ZnPbF6 (P4/mmm)

ZnPbF6 was built from CdGeF6 (P4/mmm; itself made from AlF3 by substitution) by replacing Cd by Hg, then replacing Ge by Pb, then replacing Hg by Zn.

How was it computed?
The geometry is from PBE+D3(BJ) (VASP, 520 eV cutoff) under symmetry constraints.

Computing times, on virtual CPUs of a shared server
Method | k-points | One run
PBE+D3(BJ) (VASP) | 9×9×5 | 4.9 min on 1 CPU
r2SCAN+rVV10 (VASP) | 9×9×5 | 6.9 min on 8 CPUs
One run is the wall time to compute the 8-atom cell from scratch, at fixed geometry with those k-points, plus any analysis of its bands, orbitals and charges, which differs between methods.

A machine-learned potential finds that this structure, once disturbed, distorts and gains at least 93 meV per atom. The density of states is a broadened average over interpolated bands, and can be 20% or more from the value at the Fermi level itself. The orbitals' densities at the program's own Fermi level add up to more than the PBE+D3(BJ) density of states. Two such values in three are over 10% too low, and some by half.

Where are the atoms?
The crystal is tetragonal (P4/mmm). Its primitive cell in POSCAR format:
ZnPbF6
1.0
4.2177 0 0
0 4.2177 0
0 0 8.2956
F Pb Zn
6 1 1
Direct
0 0.5 0
0.5 0 0
0 0 0.2507
0 0.5 0.5
0.5 0 0.5
0 0 0.7493
0 0 0.5
0 0 0

What does the calculation predict?
Property | PBE+D3(BJ)
Formation energy (eV/atom) | −1.850
Volume per atom (Å³) | 18.45
Density of states at E_F (states/eV per atom) | 0.34

It has no band gap in PBE+D3(BJ), and the states at the Fermi level are mainly F p.